Relaxed structures: Ge2SiN4

In Ge2SiN4, every Ge atom was replaced by Ti, Zr or Hf. Each began in the structure of Ge2SiN4, and the atoms and the lattice relaxed within its symmetry.

Zr2SiN4 (I-42d), relaxed in PBE (Quantum ESPRESSO):
{"group": "I-42d", "cell": {"a": 7.311, "c": 6.708}, "sites": [["N", "16e", 0.0344, 0.7058, 0.8791], ["Si", "4b", 0, 0, 0.5], ["Zr", "8d", 0.2031, 0.75, 0.125]]}

Hf2SiN4 (I-42d), relaxed in PBE (Quantum ESPRESSO):
{"group": "I-42d", "cell": {"a": 7.281, "c": 6.63}, "sites": [["Hf", "8d", 0.2078, 0.75, 0.125], ["N", "16e", 0.0368, 0.7082, 0.8774], ["Si", "4b", 0, 0, 0.5]]}

Hf2SiN4 (I-42d), held on the lattice of Ge2SiN4, relaxed in PBE (Quantum ESPRESSO):
{"group": "I-42d", "cell": {"a": 6.79, "c": 6.664}, "sites": [["Hf", "8d", 0.1948, 0.75, 0.125], ["N", "16e", 0.0457, 0.7263, 0.8595], ["Si", "4b", 0, 0, 0.5]]}
